Relaxed structures: GaAl5N3As3

One point defect at a time was put into GaAl5N3As3: N vacancy (site 2 of 3); Al-on-As antisite (next to 1 Al and 3 Ga); N interstitial. The perfect cell has 48 atoms. Its lattice was held, and the atoms relaxed.

A neutral N vacancy (site 2 of 3) in GaAl5N3As3 (P3m1), 48-atom cell, relaxed in r2SCAN:
{"group": "P3m1", "cell": {"a": 7.112, "c": 17.458}, "sites": [["Al", "1a", 0, 0, 0.0274], ["Al", "1a", 0, 0, 0.3635], ["Al", "1a", 0, 0, 0.5923], ["Al", "1c", "2/3", "1/3", 0.1608], ["Al", "1c", "2/3", "1/3", 0.4956], ["Al", "3d", 0.0044, 0.5022, 0.6259], ["Al", "3d", 0.1677, 0.3355, 0.1609], ["Al", "3d", 0.1756, 0.3512, 0.4964], ["Al", "3d", 0.5, 0.0001, 0.0258], ["Al", "3d", 0.5017, 0.0034, 0.3671], ["As", "1a", 0, 0, 0.2225], ["As", "1a", 0, 0, 0.887], ["As", "1c", "2/3", "1/3", 0.6854], ["As", "3d", 0.0018, 0.5009, 0.8843], ["As", "3d", 0.1573, 0.3146, 0.6829], ["As", "3d", 0.5002, 0.0005, 0.2248], ["Ga", "1c", "2/3", "1/3", 0.8234], ["Ga", "3d", 0.165, 0.3299, 0.8214], ["N", "1c", "2/3", "1/3", 0.0523], ["N", "1c", "2/3", "1/3", 0.3889], ["N", "3d", 0.0037, 0.5018, 0.5173], ["N", "3d", 0.1648, 0.3296, 0.3893], ["N", "3d", 0.1672, 0.3343, 0.0523]]}

A neutral N vacancy (site 2 of 3) in GaAl5N3As3 (P3m1), 48-atom cell, relaxed in PBEsol:
{"group": "P3m1", "cell": {"a": 7.076, "c": 17.571}, "sites": [["Al", "1a", 0, 0, 0.0285], ["Al", "1a", 0, 0, 0.3644], ["Al", "1a", 0, 0, 0.5884], ["Al", "1c", "2/3", "1/3", 0.1603], ["Al", "1c", "2/3", "1/3", 0.4954], ["Al", "3d", 0.0055, 0.5028, 0.6244], ["Al", "3d", 0.168, 0.3361, 0.1603], ["Al", "3d", 0.1742, 0.3483, 0.4963], ["Al", "3d", 0.5002, 0.0005, 0.027], ["Al", "3d", 0.5014, 0.0029, 0.3686], ["As", "1a", 0, 0, 0.2235], ["As", "1a", 0, 0, 0.8881], ["As", "1c", "2/3", "1/3", 0.6857], ["As", "3d", 0.0022, 0.5011, 0.8854], ["As", "3d", 0.155, 0.31, 0.683], ["As", "3d", 0.5003, 0.0006, 0.2261], ["Ga", "1c", "2/3", "1/3", 0.8228], ["Ga", "3d", 0.1651, 0.3301, 0.8206], ["N", "1c", "2/3", "1/3", 0.0521], ["N", "1c", "2/3", "1/3", 0.3887], ["N", "3d", 0.002, 0.501, 0.5162], ["N", "3d", 0.1649, 0.3298, 0.389], ["N", "3d", 0.1671, 0.3342, 0.0521]]}

A neutral Al-on-As antisite (next to 1 Al and 3 Ga) in GaAl5N3As3 (P3m1), 48-atom cell, relaxed in r2SCAN:
{"group": "P3m1", "cell": {"a": 7.112, "c": 17.458}, "sites": [["Al", "1a", 0, 0, 0.0377], ["Al", "1a", 0, 0, 0.3611], ["Al", "1a", 0, 0, 0.6231], ["Al", "1a", 0, 0, 0.8971], ["Al", "1c", "2/3", "1/3", 0.16], ["Al", "1c", "2/3", "1/3", 0.4907], ["Al", "3d", 0.0071, 0.5036, 0.0284], ["Al", "3d", 0.1651, 0.3303, 0.4916], ["Al", "3d", 0.1715, 0.3429, 0.1632], ["Al", "3d", 0.5008, 0.0015, 0.3645], ["Al", "3d", 0.5034, 0.0068, 0.622], ["As", "1a", 0, 0, 0.2187], ["As", "1c", "2/3", "1/3", 0.6887], ["As", "3d", 0.0086, 0.5043, 0.8846], ["As", "3d", 0.1685, 0.3371, 0.6813], ["As", "3d", 0.5023, 0.0046, 0.2253], ["Ga", "1c", "2/3", "1/3", 0.8289], ["Ga", "3d", 0.1604, 0.3208, 0.8174], ["N", "1a", 0, 0, 0.5154], ["N", "1c", "2/3", "1/3", 0.0518], ["N", "1c", "2/3", "1/3", 0.3855], ["N", "3d", 0.1658, 0.3315, 0.3858], ["N", "3d", 0.1736, 0.3472, 0.0556], ["N", "3d", 0.5017, 0.0034, 0.514]]}

A neutral Al-on-As antisite (next to 1 Al and 3 Ga) in GaAl5N3As3 (P3m1), 48-atom cell, relaxed in PBEsol:
{"group": "P3m1", "cell": {"a": 7.076, "c": 17.571}, "sites": [["Al", "1a", 0, 0, 0.0394], ["Al", "1a", 0, 0, 0.3642], ["Al", "1a", 0, 0, 0.6208], ["Al", "1a", 0, 0, 0.8993], ["Al", "1c", "2/3", "1/3", 0.1584], ["Al", "1c", "2/3", "1/3", 0.4904], ["Al", "3d", 0.0062, 0.5031, 0.028], ["Al", "3d", 0.1656, 0.3311, 0.4923], ["Al", "3d", 0.1717, 0.3435, 0.1626], ["Al", "3d", 0.5004, 0.0008, 0.3668], ["Al", "3d", 0.5068, 0.0135, 0.6205], ["As", "1a", 0, 0, 0.2211], ["As", "1c", "2/3", "1/3", 0.6929], ["As", "3d", 0.0154, 0.5077, 0.8846], ["As", "3d", 0.1695, 0.3389, 0.6796], ["As", "3d", 0.503, 0.006, 0.227], ["Ga", "1c", "2/3", "1/3", 0.8327], ["Ga", "3d", 0.1569, 0.3139, 0.8149], ["N", "1a", 0, 0, 0.5133], ["N", "1c", "2/3", "1/3", 0.0506], ["N", "1c", "2/3", "1/3", 0.3853], ["N", "3d", 0.1663, 0.3327, 0.3863], ["N", "3d", 0.1724, 0.3448, 0.0554], ["N", "3d", 0.502, 0.004, 0.5127]]}

A neutral N interstitial in GaAl5N3As3 (P3m1), 48-atom cell, relaxed in r2SCAN:
{"group": "P3m1", "cell": {"a": 7.112, "c": 17.458}, "sites": [["Al", "1b", "1/3", "2/3", 0.1497], ["Al", "1b", "1/3", "2/3", 0.4952], ["Al", "1c", "2/3", "1/3", 0.0343], ["Al", "1c", "2/3", "1/3", 0.3731], ["Al", "1c", "2/3", "1/3", 0.6195], ["Al", "3d", 0.1426, 0.2851, 0.0228], ["Al", "3d", 0.1612, 0.3225, 0.6219], ["Al", "3d", 0.1663, 0.3327, 0.3657], ["Al", "3d", 0.3253, 0.1627, 0.492], ["Al", "3d", 0.3445, 0.1722, 0.163], ["As", "1b", "1/3", "2/3", 0.671], ["As", "1c", "2/3", "1/3", 0.2357], ["As", "1c", "2/3", "1/3", 0.8869], ["As", "3d", 0.1699, 0.3398, 0.2253], ["As", "3d", 0.1757, 0.3514, 0.8796], ["As", "3d", 0.3381, 0.1691, 0.6844], ["Ga", "1b", "1/3", "2/3", 0.805], ["Ga", "3d", 0.3325, 0.1663, 0.8223], ["N", "1a", 0, 0, 0.9869], ["N", "1b", "1/3", "2/3", 0.046], ["N", "1b", "1/3", "2/3", 0.3894], ["N", "1c", "2/3", "1/3", 0.5116], ["N", "3d", 0.1627, 0.3255, 0.5146], ["N", "3d", 0.3297, 0.1649, 0.3873], ["N", "3d", 0.3652, 0.1826, 0.059]]}

A neutral N interstitial in GaAl5N3As3 (P3m1), 48-atom cell, relaxed in PBEsol:
{"group": "P3m1", "cell": {"a": 7.076, "c": 17.571}, "sites": [["Al", "1b", "1/3", "2/3", 0.1486], ["Al", "1b", "1/3", "2/3", 0.4965], ["Al", "1c", "2/3", "1/3", 0.0352], ["Al", "1c", "2/3", "1/3", 0.3723], ["Al", "1c", "2/3", "1/3", 0.6194], ["Al", "3d", 0.1418, 0.2837, 0.0232], ["Al", "3d", 0.1582, 0.3164, 0.6206], ["Al", "3d", 0.1668, 0.3337, 0.3674], ["Al", "3d", 0.3271, 0.1636, 0.4918], ["Al", "3d", 0.3424, 0.1712, 0.1631], ["As", "1b", "1/3", "2/3", 0.6662], ["As", "1c", "2/3", "1/3", 0.2355], ["As", "1c", "2/3", "1/3", 0.8884], ["As", "3d", 0.1712, 0.3423, 0.2268], ["As", "3d", 0.1804, 0.3607, 0.8806], ["As", "3d", 0.3391, 0.1696, 0.6863], ["Ga", "1b", "1/3", "2/3", 0.7988], ["Ga", "3d", 0.3291, 0.1646, 0.8234], ["N", "1a", 0, 0, 0.9817], ["N", "1b", "1/3", "2/3", 0.045], ["N", "1b", "1/3", "2/3", 0.3903], ["N", "1c", "2/3", "1/3", 0.5118], ["N", "3d", 0.1621, 0.3242, 0.5132], ["N", "3d", 0.3317, 0.1658, 0.387], ["N", "3d", 0.3613, 0.1807, 0.059]]}
